Sc3CoAl3Si2 (P-62m)

This crystal was derived from Sc3CoAl3Ge2 (P-62m) by replacing Ge by Si.

r2SCAN: meta-GGA DFT, gave the structure
HSE06: hybrid DFT, relaxed for itself
PBEsol: plane-wave DFT, relaxed for itself

Computing times, on virtual CPUs of a shared AMD EPYC server
Method | k-points | One run
r2SCAN | 6×6×8 | 50 s on 1 CPU
PBEsol | 6×6×8 | 30 s on 1 CPU
r2SCAN+rVV10 | 6×6×8 | 33 s on 1 CPU
HSE06 | 6×6×8 | 76 s on 4 CPUs
HSE12s | 6×6×8 | 81 s on 4 CPUs
PBEsol+DMFT (w2dynamics) | 10×8×8 | not given
One run is the wall time to compute the 9-atom cell from scratch, at fixed geometry with those k-points, plus any analysis of its bands, orbitals and charges, which differs between methods. DMFT's k-points and times are for primitive cells, which can have fewer atoms, and one run covers its bands and all the iterations of its loop.

The properties listed below are for a state with no moment on Co. The resistivity is only the part that phonons cause in a perfect, ordered crystal, by the Boltzmann equation with harmonic phonons and no thermal expansion. In tests, half of 74 compounds measured 1.1 to 2 times r2SCAN's value, or 1.2 to 2.1 times PBEsol's, in part from their defects. A quarter measured more, carbides often several times as much, and a few about a third less than was computed. The mean over directions is the inverse of the mean conductivity, and is near a polycrystal's value. HSE06 tends to make a metal's bands too wide and its moments too large, so a GGA is often nearer to measurement.

Property | Method and value
Formation energy (eV/atom) | r2SCAN gives −0.754, HSE06 gives −0.741, PBEsol gives −0.767
Volume per atom (Å³) | r2SCAN gives 16.41, HSE06 gives 16.35, PBEsol gives 16.13
Resistivity from phonons at 300 K (mean over directions), in μΩ cm | r2SCAN gives 30.5, PBEsol gives 30.0
Bulk modulus (GPa) | PBEsol gives 115

It has no band gap in r2SCAN. It has none in HSE06 or HSE12s either. Dynamical mean-field theory (PBEsol+DMFT in w2dynamics; U = 7.3 eV and J = 0.88 eV on Co d) describes the paramagnet at 600 K. Such results depend on U and J. The paramagnet is a Fermi liquid. It has a mass enhancement of 1.1 and no large unscreened d moment.

At 0 K, r2SCAN finds no imaginary vibration in a supercell of 108 atoms.

data_Sc3CoAl3Si2
_symmetry_space_group_name_H-M 'P-62m'
_symmetry_Int_Tables_number 189
_cell_length_a 6.562
_cell_length_b 6.562
_cell_length_c 3.961
_cell_angle_alpha 90
_cell_angle_beta 90
_cell_angle_gamma 120
loop_
_atom_site_label
_atom_site_fract_x
_atom_site_fract_y
_atom_site_fract_z
Al1 0 0.7649 0.5
Sc1 0 0.4056 0
Co1 0 0 0
Si1 0.3333 0.6667 0.5